Crystal record: Zr4In2BC (P-3m1)

This crystal was built from Zr4In2BN (P-3m1) by replacing N by C.

Method
The geometry is from r2SCAN (our DFT code, 500 eV cutoff) under symmetry constraints. Values from PBEsol (our DFT code) and the machine-learned potential MACE-MPA-0 follow a separate relaxation.

Computing times, on virtual CPUs of a shared AMD EPYC server
Method | k-points | One run
r2SCAN (our DFT code) | 12×12×2 | 40 s on 1 CPU
PBEsol (our DFT code) | 12×12×2 | 22 s on 1 CPU
MACE-MPA-0 | n/a | under 1 s on 1 CPU
One run is the wall time to compute the 8-atom cell from scratch, at fixed geometry with those k-points, plus any analysis of its bands, orbitals and charges, which differs between methods.

The formation energy's elemental references include diamond-cubic C. The resistivity is only the part that phonons cause in a perfect, ordered crystal, by the Boltzmann equation with harmonic phonons and no thermal expansion. In tests, half of 74 compounds measured 1.1 to 2 times r2SCAN's value, or 1.2 to 2.1 times PBEsol's, in part from their defects. A quarter measured more, carbides often several times as much, and a few about a third less than was computed. The mean over directions is the inverse of the mean conductivity, and is near a polycrystal's value.

Structure
The crystal is trigonal (P-3m1). Its primitive cell in POSCAR format:
Zr4In2BC
1.0
3.4064 0 0
-1.7032 2.95 0
0 0 15.1922
B C Zr In
1 1 4 2
Direct
0 0 0
0 0 0.5
0.3333 0.6667 0.0859
0.6667 0.3333 0.9141
0.3333 0.6667 0.4189
0.6667 0.3333 0.5811
0.3333 0.6667 0.7466
0.6667 0.3333 0.2534

Properties
Property | r2SCAN | PBEsol | MACE-MPA-0
Formation energy (eV/atom) | −0.694 | −0.620 | −0.599
Volume per atom (Å³) | 19.08 | 18.54 | 18.77
Resistivity from phonons at 300 K (mean over directions), in μΩ cm | 29.6 | 31.7 | n/a
Bulk modulus (GPa) | n/a | 115 | 109

It has no band gap in r2SCAN, and the states at the Fermi level are mainly Zr d. r2SCAN-L in the program VASP has no result, as it failed a test of convergence.

Stability
At 0 K, r2SCAN finds no imaginary vibration in a supercell of 256 atoms.